Relaxed structures: WSSe

A uniaxial stress strained a sheet of WSSe in its plane, at right angles to a shortest lattice vector. Positive strain is tensile. The atoms and the rest of the lattice relaxed, so that the only stress is the imposed one.

A sheet of WSSe, +1% uniaxial strain in its plane, at right angles to a shortest lattice vector, relaxed in PBEsol (VASP):
6
Lattice="5.6058 0 0 0 3.2033 0 0 0 16.3959" pbc="T T F"
Se 1.924 0 6.512
S 4.72 1.602 6.649
W 3.818 0 8.198
W 0.949 1.602 8.198
S 4.72 1.602 9.747
Se 1.924 0 9.884

A sheet of WSSe, +2% uniaxial strain in its plane, at right angles to a shortest lattice vector, relaxed in PBEsol (VASP):
6
Lattice="5.6613 0 0 0 3.1979 0 0 0 16.3959" pbc="T T F"
Se 1.945 0 6.519
S 4.768 1.599 6.652
W 3.855 0 8.198
W 0.954 1.599 8.198
S 4.768 1.599 9.744
Se 1.945 0 9.877

A sheet of WSSe, +3% uniaxial strain in its plane, at right angles to a shortest lattice vector, relaxed in PBEsol (VASP):
6
Lattice="5.7168 0 0 0 3.1928 0 0 0 16.3959" pbc="T T F"
Se 1.965 0 6.525
S 4.816 1.596 6.656
W 3.893 0 8.198
W 0.958 1.596 8.198
S 4.816 1.596 9.74
Se 1.965 0 9.871

A sheet of WSSe, +3% uniaxial strain in its plane, at right angles to a shortest lattice vector, other dimensions held, relaxed in PBEsol (VASP):
6
Lattice="5.7168 0 0 0 3.2091 0 0 0 16.3959" pbc="T T F"
Se 1.964 0 6.528
S 4.816 1.605 6.658
W 3.895 0 8.198
W 0.959 1.605 8.198
S 4.816 1.605 9.738
Se 1.964 0 9.867
